Relaxed structures: Pb4SnS4Se

The amount of Sb in Pb4SnS4Se was varied, by putting it in place of one Pb atom (site 3 of 4) in cells of 30 and 10 atoms. In each cell the atoms and the lattice relaxed.

Pb4SnS4Se (R3m), relaxed in LDA (CP2K):
{"group": "R3m", "cell": {"a": 4.118, "c": 50.456}, "sites": [["Pb", "3a", 0, 0, 0.2029], ["Pb", "3a", 0, 0, 0.3989], ["Pb", "3a", 0, 0, 0.7984], ["Pb", "3a", 0, 0, 0.9994], ["S", "3a", 0, 0, 0.0984], ["S", "3a", 0, 0, 0.299], ["S", "3a", 0, 0, 0.6988], ["S", "3a", 0, 0, 0.9027], ["Se", "3a", 0, 0, 0.5005], ["Sn", "3a", 0, 0, 0.6011]]}

Sb substituting for Pb (site 3 of 4) in Pb4SnS4Se (R3m), 8.33% Sb, relaxed in PBE (VASP):
30
Lattice="-1.0534 7.2085 0 -0.5267 3.6042 6.3659 17.6982 -0.0318 0" pbc="T T T"
Pb 10.574 1.436 0.002
Pb 3.06 2.871 0.021
S 0.96 5.042 0.013
Pb 6.164 5.736 0
S 11.59 6.487 0.025
S 5.214 0.8 0.131
Se 8.273 3.522 0.086
S 1.568 1.474 2.122
Sb 6.67 2.116 2.122
S 12.056 2.832 2.122
Pb 17.125 3.583 2.122
S 4.659 4.205 2.122
Pb 10.034 5.045 2.122
S 15.016 5.722 2.122
Pb 2.542 6.464 2.122
Se 7.762 7.278 2.122
Sn 13.028 7.887 2.122
S 4.16 8.008 4.113
Pb 3.06 2.871 4.223
Se 8.273 3.522 4.158
S 0.96 5.042 4.231
Pb 6.164 5.736 4.244
S 11.59 6.487 4.219
Pb 9.521 8.645 4.242
Sn 13.595 4.317 4.259
Pb 16.595 7.163 4.256
S 14.486 9.344 4.284
S 15.013 5.74 6.326
Sn 13.068 7.921 6.351
Pb 16.069 10.767 6.354

Sb substituting for Pb (site 3 of 4) in Pb4SnS4Se (R3m), 8.33% Sb, relaxed in LDA (CP2K):
30
Lattice="-1.0212 6.9519 0 -0.5106 3.476 6.146 17.2803 -0.0127 0" pbc="T T T"
S 0.943 4.865 0.005
Pb 6.007 5.542 0.004
S 11.317 6.258 0.009
Pb 16.232 6.936 0
S 5.045 0.747 0.077
Se 8.09 3.419 0.062
S 1.509 1.408 2.049
Sb 6.538 2.065 2.049
S 11.787 2.757 2.049
Pb 16.74 3.466 2.049
S 4.519 4.09 2.049
Pb 9.805 4.887 2.049
S 14.679 5.538 2.049
Pb 2.488 6.235 2.049
Se 7.597 7.005 2.049
Sn 12.758 7.638 2.049
Se 8.09 3.419 4.035
S 4.024 7.699 4.02
Pb 2.991 2.781 4.101
Sn 13.278 4.17 4.101
S 0.943 4.865 4.092
Pb 6.007 5.542 4.093
S 11.317 6.258 4.089
Pb 16.232 6.936 4.097
Pb 9.303 8.344 4.103
S 14.167 9.023 4.116
Pb 9.814 4.868 6.14
S 14.678 5.547 6.128
Pb 2.48 6.257 6.143
Sn 12.768 7.645 6.143

Sb substituting for Pb (site 3 of 4) in Pb4SnS4Se (R3m), 25% Sb, relaxed in PBE (VASP):
10
Lattice="0.5103 -3.6097 -2.1048 0 0 -4.2096 17.1122 3.6464 2.1048" pbc="T T T"
S 2.091 -2.159 -4.21
Sb 7.151 -1.444 -4.21
S 12.486 -0.689 -4.21
Pb 17.611 0.035 -4.21
Pb 3.608 -0.717 -2.105
Se 8.579 -0.015 -2.105
Sn 14.07 0.762 -2.105
S 5.318 0.752 0
Pb 10.535 1.489 0
S 15.474 2.188 0

Sb substituting for Pb (site 3 of 4) in Pb4SnS4Se (R3m), 25% Sb, relaxed in LDA (CP2K):
10
Lattice="0.4949 -3.5005 -2.0411 0 0 -4.0822 16.6788 3.548 2.0411" pbc="T T T"
S 2.013 -2.096 -4.082
Sb 6.969 -1.395 -4.082
S 12.193 -0.657 -4.082
Pb 17.159 0.045 -4.082
Pb 3.481 -0.698 -2.041
Se 8.424 0.001 -2.041
Sn 13.718 0.749 -2.041
S 5.119 0.724 0
Pb 10.283 1.454 0
S 15.096 2.134 0
